Tetragonal NaSrPbLaTi4O12 from first principles

This crystal was modelled from NaSr2LaTi4O12 (P-42m) by replacing 50% of the Sr by Pb in an ordered pattern.

VASP relaxed the cell in PBE, with PBE PAW potentials (O, Na_pv, Ti_sv, Sr_sv, La, Pb_d), a 520 eV cutoff, Gaussian smearing of 0.02 eV. That geometry also served for the hybrid HSE06 (our DFT code). A copy was also relaxed with the machine-learned potential MACE-MPA-0 and r2SCAN+rVV10 (our DFT code).

Computing times, on virtual CPUs of a shared Intel Xeon (Granite Rapids) server
Method | k-points | One run
PBE (VASP) | 4×4×3 | not given
r2SCAN+rVV10 (our DFT code) | 4×4×3 | 89 s on 1 CPU
HSE06 (our DFT code) | 2×2×2 | 3.8 min on 1 CPU
MACE-MPA-0 | n/a | under 1 s on 1 CPU
One run is the wall time to compute the 20-atom cell from scratch, at fixed geometry with those k-points, plus any analysis of its bands, orbitals and charges, which differs between methods.

A machine-learned potential finds that this structure, once disturbed, distorts and gains at least 5 meV per atom. Spin-orbit coupling is left out of the properties listed below, though the crystal holds Pb.

Tetragonal, P-42m (No. 111), with a = 5.531 Å, c = 7.910 Å
O 4n (0.213, 0.213, 0.241), 4n (0.279, 0.721, 0.247), 2e (0, 1/2, 0), 2f (0, 1/2, 1/2)
Na 1d (1/2, 1/2, 0)
Ti 4m (0, 1/2, 0.246)
Pb 1c (0, 0, 1/2)
Sr 1b (1/2, 1/2, 1/2)
La 1a (0, 0, 0)

Property | Method and value
Band gap (eV) | PBE gives 1.71, HSE06 gives 2.90, r2SCAN+rVV10 gives 2.00
Formation energy (eV/atom) | PBE gives −2.887, MACE-MPA-0 gives −3.024, r2SCAN+rVV10 gives −3.214
Volume per atom (Å³) | PBE gives 12.10, MACE-MPA-0 gives 12.13, r2SCAN+rVV10 gives 11.73
Harmonic-mean electron mass (m_e) | r2SCAN+rVV10 gives 0.696
Harmonic-mean hole mass (m_e) | r2SCAN+rVV10 gives 0.93
Mean electronic permittivity | PBE gives 6.95

In PBE the gap is indirect; the valence edge is mainly O p and Pb s; the conduction edge is mainly Ti d.

At 0 K, PBE finds it unstable, with imaginary vibration at the zone centre (down to 166i cm⁻¹).